Ti3Pt2PdCu2Al (Amm2)

Ti3Pt2PdCu2Al was modelled from Ti3Pt2PdZn2Al (Amm2) by replacing Zn by Cu.

Structure relaxed by r2SCAN in our DFT code. Relaxed separately: the hybrid HSE06 (our DFT code), PBEsol (our DFT code) and the machine-learned potential SevenNet-l3i5.

Computing times, on virtual CPUs of a shared AMD EPYC server
Method | k-points | One run
r2SCAN (our DFT code) | 11×5×5 | 95 s on 1 CPU
PBEsol (our DFT code) | 11×5×5 | 54 s on 1 CPU
r2SCAN+rVV10+SOC (our DFT code) | 11×5×5 | 1.8 min on 12 CPUs
mBEEF (VASP) | 11×5×5 | not given
HSE06 (our DFT code) | 10×5×5 | 83 s on 6 CPUs
SevenNet-l3i5 | n/a | under 1 s on 1 CPU
PBEsol+DMFT (w2dynamics) | 12×6×6 | not given
One run is the wall time to compute the 9-atom cell from scratch, at fixed geometry with those k-points, plus any analysis of its bands, orbitals and charges, which differs between methods. DMFT's k-points and times are for primitive cells, which can have fewer atoms, and one run covers its bands and all the iterations of its loop.

HSE06 tends to make a metal's bands too wide and its moments too large, so a GGA is often nearer to measurement. The density of states is a broadened average over interpolated bands, and can be 20% or more from the value at the Fermi level itself.

Property | Method and value
Formation energy (eV/atom) | r2SCAN gives −0.663, HSE06 gives −0.689, PBEsol gives −0.643, SevenNet-l3i5 gives −0.677
Volume per atom (Å³) | r2SCAN gives 14.62, HSE06 gives 14.64, PBEsol gives 14.35, SevenNet-l3i5 gives 14.91
Bulk modulus (GPa) | PBEsol gives 180, SevenNet-l3i5 gives 144
Density of states at E_F (states/eV per atom) | r2SCAN gives 0.86, HSE06 gives 0.61, PBEsol gives 0.90
Shear modulus (GPa) | PBEsol gives 58, SevenNet-l3i5 gives 32
Debye temperature from elasticity (K) | PBEsol gives 329, SevenNet-l3i5 gives 248
Highest phonon at Γ (cm⁻¹) | PBEsol gives 353, SevenNet-l3i5 gives 324

It has no band gap in r2SCAN, and the states at the Fermi level are mainly Ti d. It has none in HSE06 either. Dynamical mean-field theory (PBEsol+DMFT in w2dynamics; U = 5.1 eV and J = 0.7 eV on Pd d; U = 3.7 eV and J = 0.57 eV on Ti d) describes the paramagnet at 600 K. Such results depend on U and J. The paramagnet is a Fermi liquid. It has a mass enhancement of 1.2 and no large unscreened d moment.

At 0 K, PBEsol finds no imaginary vibration at the zone centre.

data_Ti3Pt2PdCu2Al
_symmetry_space_group_name_H-M 'Amm2'
_symmetry_Int_Tables_number 38
_cell_length_a 2.803
_cell_length_b 12.817
_cell_length_c 7.328
_cell_angle_alpha 90
_cell_angle_beta 90
_cell_angle_gamma 90
loop_
_atom_site_label
_atom_site_fract_x
_atom_site_fract_y
_atom_site_fract_z
Al1 0.5 0 0.3445
Ti1 0 0 0.9917
Ti2 0 0.1915 0.4568
Cu1 0.5 0.3497 0.2825
Pd1 0 0 0.6296
Pt1 0.5 0.1618 0.1406